Relaxed structures: Fe2PtPd

Films of Fe2PtPd with (110) faces were cut to different thicknesses. Each has the bulk's composition, and bare surfaces. Indices refer to the conventional cell of the ordered crystal (Pmmm). On the tetragonal axes of the simpler crystal in which Pd and Pt aren't told apart, (110) is of the type {101}. The in-plane lattice was held at the bulk's, and all atoms relaxed.

The (110) surface of Fe2PtPd (Pmmm), 8.7 Å film, spin-polarized, relaxed in PBEsol (Quantum ESPRESSO):
16
Lattice="5.3644 0 0 0 4.5745 0 0 0 19.5113" pbc="T T F"
Pt 0 0.826 6.54
Pd 2.682 0.834 6.5
Fe 1.295 3.067 6.529
Fe 4.07 3.067 6.529
Pd 2.682 3.705 8.641
Fe 1.341 1.417 8.681
Fe 4.023 1.417 8.681
Pt 0 3.719 8.67
Pt 0 2.196 10.841
Fe 1.341 4.498 10.83
Fe 4.023 4.498 10.83
Pd 2.682 2.21 10.871
Pt 0 0.515 12.972
Pd 2.682 0.506 13.012
Fe 1.295 2.848 12.982
Fe 4.07 2.848 12.982
